Relaxed structures: Zr2TaC2N

In Zr2TaC2N, one Zr atom in 10 was replaced by Ti, Sn or W. All runs used one cell of 30 atoms, in which the atoms and the lattice relaxed.

Ti substituting for Zr in Zr2TaC2N (I4/mmm), 1 in 10, relaxed in r2SCAN (VASP):
{"group": "I4", "cell": {"a": 7.251, "c": 13.671}, "sites": [["C", "2a", 0, 0, 0.141], ["C", "2a", 0, 0, 0.4628], ["C", "8c", 0.0984, 0.7074, 0.6396], ["C", "8c", 0.1001, 0.6998, 0.9601], ["N", "2a", 0, 0, 0.7966], ["N", "8c", 0.0997, 0.699, 0.2999], ["Ta", "2a", 0, 0, 0.3001], ["Ta", "8c", 0.0952, 0.7094, 0.7994], ["Ti", "2a", 0, 0, 0.6319], ["Zr", "2a", 0, 0, 0.9681], ["Zr", "8c", 0.0993, 0.701, 0.4663], ["Zr", "8c", 0.1004, 0.6984, 0.1346]]}

Ti substituting for Zr in Zr2TaC2N (I4/mmm), 1 in 10, relaxed in PBEsol (VASP):
{"group": "I4", "cell": {"a": 7.189, "c": 13.597}, "sites": [["C", "2a", 0, 0, 0.5402], ["C", "2a", 0, 0, 0.8637], ["C", "8c", 0.0984, 0.7079, 0.0391], ["C", "8c", 0.1, 0.6998, 0.3606], ["N", "2a", 0, 0, 0.1965], ["N", "8c", 0.0993, 0.6992, 0.7], ["Ta", "2a", 0, 0, 0.7003], ["Ta", "8c", 0.0971, 0.7063, 0.1994], ["Ti", "2a", 0, 0, 0.0326], ["Zr", "2a", 0, 0, 0.3671], ["Zr", "8c", 0.0995, 0.701, 0.8663], ["Zr", "8c", 0.1, 0.6984, 0.5344]]}

Sn substituting for Zr in Zr2TaC2N (I4/mmm), 1 in 10, relaxed in r2SCAN (VASP):
{"group": "I4", "cell": {"a": 7.295, "c": 13.742}, "sites": [["C", "2a", 0, 0, 0.5396], ["C", "2a", 0, 0, 0.8573], ["C", "8c", 0.1, 0.7005, 0.3617], ["C", "8c", 0.1007, 0.7008, 0.0411], ["N", "2a", 0, 0, 0.1975], ["N", "8c", 0.1009, 0.7016, 0.7002], ["Sn", "2a", 0, 0, 0.0286], ["Ta", "2a", 0, 0, 0.6971], ["Ta", "8c", 0.1143, 0.6932, 0.2019], ["Zr", "2a", 0, 0, 0.3639], ["Zr", "8c", 0.1004, 0.6985, 0.8654], ["Zr", "8c", 0.102, 0.6991, 0.5337]]}

Sn substituting for Zr in Zr2TaC2N (I4/mmm), 1 in 10, relaxed in PBEsol (VASP):
{"group": "I4", "cell": {"a": 7.229, "c": 13.674}, "sites": [["C", "2a", 0, 0, 0.5392], ["C", "2a", 0, 0, 0.8569], ["C", "8c", 0.0999, 0.7003, 0.3624], ["C", "8c", 0.1007, 0.7004, 0.0407], ["N", "2a", 0, 0, 0.1982], ["N", "8c", 0.1011, 0.7011, 0.7002], ["Sn", "2a", 0, 0, 0.0261], ["Ta", "2a", 0, 0, 0.6971], ["Ta", "8c", 0.1061, 0.6956, 0.202], ["Zr", "2a", 0, 0, 0.3657], ["Zr", "8c", 0.1006, 0.6982, 0.8648], ["Zr", "8c", 0.1019, 0.6992, 0.5342]]}

W substituting for Zr in Zr2TaC2N (I4/mmm), 1 in 10, relaxed in r2SCAN (VASP):
{"group": "I4", "cell": {"a": 7.238, "c": 13.692}, "sites": [["C", "2a", 0, 0, 0.5423], ["C", "2a", 0, 0, 0.8649], ["C", "8c", 0.0981, 0.7106, 0.0394], ["C", "8c", 0.0998, 0.7004, 0.36], ["N", "2a", 0, 0, 0.1975], ["N", "8c", 0.0984, 0.6968, 0.6998], ["Ta", "2a", 0, 0, 0.7031], ["Ta", "8c", 0.0974, 0.7083, 0.2013], ["W", "2a", 0, 0, 0.0207], ["Zr", "2a", 0, 0, 0.3695], ["Zr", "8c", 0.0992, 0.6978, 0.534], ["Zr", "8c", 0.1, 0.7004, 0.8659]]}

W substituting for Zr in Zr2TaC2N (I4/mmm), 1 in 10, relaxed in PBEsol (VASP):
{"group": "I4", "cell": {"a": 7.18, "c": 13.609}, "sites": [["C", "2a", 0, 0, 0.5412], ["C", "2a", 0, 0, 0.8663], ["C", "8c", 0.0981, 0.7107, 0.0388], ["C", "8c", 0.0998, 0.7002, 0.3607], ["N", "2a", 0, 0, 0.1968], ["N", "8c", 0.0985, 0.6975, 0.6999], ["Ta", "2a", 0, 0, 0.7028], ["Ta", "8c", 0.0991, 0.7052, 0.2011], ["W", "2a", 0, 0, 0.0226], ["Zr", "2a", 0, 0, 0.3684], ["Zr", "8c", 0.0986, 0.6977, 0.534], ["Zr", "8c", 0.1003, 0.7003, 0.8659]]}
